Crystal record: CaNi2O3 (Immm)

This crystal was built from CaCu2O3 (Pmmn) by replacing Cu by Ni.

Method
Structure relaxed by r2SCAN in the program VASP. Also run on that structure: the hybrid HSE06 (VASP). Relaxed separately: PBEsol (VASP) and the machine-learned potential PET-OMat-S.

Computing times, on virtual CPUs of a shared Intel Xeon server
Method | k-points | One run
r2SCAN (VASP) | 8×3×10 | not given
PBEsol (VASP) | 8×3×10 | not given
HSE06 (VASP) | 5×2×5 | not given
PET-OMat-S | n/a | under 1 s on 1 CPU
PBEsol+DMFT (w2dynamics) | 12×12×12 | 11 min on 8 CPUs
One run is the wall time to compute the 12-atom cell from scratch, at fixed geometry with those k-points, plus any analysis of its bands, orbitals and charges, which differs between methods. DMFT's k-points and times are for primitive cells, which can have fewer atoms, and one run covers its bands and all the iterations of its loop.

An atom moved by 1.2 Å as the cell relaxed, so its bonds may not be those that it was built with. The cell's proportions changed by 29% as it relaxed. The density of states is a broadened average over interpolated bands, and can be 20% or more from the value at the Fermi level itself. The spins were started parallel, and another order may lie lower.

Structure
The crystal is orthorhombic (Immm). Its 12-atom cell in POSCAR format:
CaNi2O3
1.0
4.4719 0 0
0 9.1721 0
0 0 3.0857
O Ca Ni
6 2 4
Direct
0 0.5 0.75
0.5 0 0.25
0 0.8121 0.75
0.5 0.6879 0.25
0 0.1879 0.75
0.5 0.3121 0.25
0 0 0.25
0.5 0.5 0.75
0 0.3326 0.25
0.5 0.1674 0.75
0 0.6674 0.25
0.5 0.8326 0.75

Stability
At 0 K, PET-OMat-S finds no imaginary vibration in a supercell of 48 atoms.

Properties
Property | Method and value
Band gap (eV) | r2SCAN gives 1.14, HSE06 gives 3.29, PBEsol gives 0.00
Formation energy (eV/atom) | r2SCAN gives −1.793, PBEsol gives −1.379
Spin moment per atom (μB) | r2SCAN gives 0.67, HSE06 gives 0.67, PBEsol gives 0.61
Volume per atom (Å³) | r2SCAN gives 10.55, PBEsol gives 10.27, PET-OMat-S gives 10.87
Bulk modulus (GPa) | PET-OMat-S gives 147
Density of states within 0.4 eV of E_F (states/eV per atom) | PBEsol gives 0.45

In r2SCAN the valence edge is mainly O p and Ni d; the conduction edge is mainly Ni d. Dynamical mean-field theory (PBEsol+DMFT in w2dynamics; U = 8.9 eV and J = 0.93 eV on Ni d; a static U of 8 eV on O p) describes the paramagnet at 600 K. Such results depend on U and J, and a gap is typically 0.6 eV off. The paramagnet is an insulator, whose gap is set by a wide band with few states. It has a gap of about 4.2 eV and unscreened d moments of up to 1.9 μB.